Computed properties of Sb2SnTeSe4 (P1)

Sb2SnTeSe4 was derived from Sb2SnSe5 (P1) by replacing 20% of the Se by Te in an ordered pattern.

The geometry is from HSE06+D3 (VASP, 450 eV cutoff). Values from r2SCAN+D3(BJ) (VASP) and the machine-learned potential SevenNet-l3i5+D3(BJ) follow a separate relaxation.

Computing times, on virtual CPUs of a shared Intel Xeon server
Method | k-points | One run
HSE06+D3 (VASP) | 3×3×3 | 4.1 min on 16 CPUs
r2SCAN+D3(BJ) (VASP) | 4×5×4 | 4.8 min on 2 CPUs
r2SCAN (VASP) | 4×5×4 | 10 min on 1 CPU
MS-B86bl (VASP) | 4×5×4 | 8.3 min on 1 CPU
SCAN0 (VASP) | 3×3×3 | 5.4 min on 16 CPUs
SevenNet-l3i5+D3(BJ) | n/a | under 1 s on 1 CPU
One run is the wall time to compute the 8-atom cell from scratch, at fixed geometry with those k-points, plus any analysis of its bands, orbitals and charges, which differs between methods. Semilocal runs correct the energies, forces and stresses of HSE06+D3 (VASP) for a coarse k-mesh, and a single run's time leaves them out.

Spin-orbit coupling is left out of the properties listed below, though the crystal holds Sb and Te. HSE06+D3 (VASP): In tests on layered crystals, this functional mostly had a layer's own lattice within 1%, but put the layers 2 to 3% too far apart. The HSE06+D3 k-mesh is coarse, which can put its gap about 0.05 eV off.

The crystal is triclinic, P1 (No. 1), with a = 6.770 Å, b = 6.950 Å, c = 7.168 Å, α = 73.4°, β = 62.8°, γ = 74.0°. Its sites are Te (0.546, 0.663, 0.721); Se (0.952, 0.638, 0.186), (0.626, 0.195, 0.259), (0.306, 0.142, 0.977), (0.005, 0.073, 0.622); Sn (0.982, 0.006, 0.999); Sb (0.409, 0.893, 0.393), (0.165, 0.509, 0.826).

Property | HSE06+D3 | r2SCAN+D3(BJ) | SevenNet-l3i5+D3(BJ)
Band gap (eV) | 1.87 | 1.22 | n/a
Formation energy (eV/atom) | n/a | −0.193 | −0.136
Volume per atom (Å³) | 35.40 | 33.86 | 31.69
Bulk modulus (GPa) | n/a | n/a | 11
Harmonic-mean electron mass (m_e) | n/a | 0.816 | n/a

In HSE06+D3 the gap is indirect. SCAN0 typically makes a semiconductor's gap 0.7 eV too wide. The hybrid SCAN0 in the program VASP disagrees on the band gap, giving 2.67 eV. Rev-vdW-DF2 in the program VASP disagrees on the band gap, giving 0.67 eV.

At 0 K, SevenNet-l3i5+D3(BJ) finds a vibration that is very soft or unstable. Its HSE06+D3 energy of mixing from Sb2SnSe5 and Sb2SnTe5 in the P1 structure is +8 meV/atom.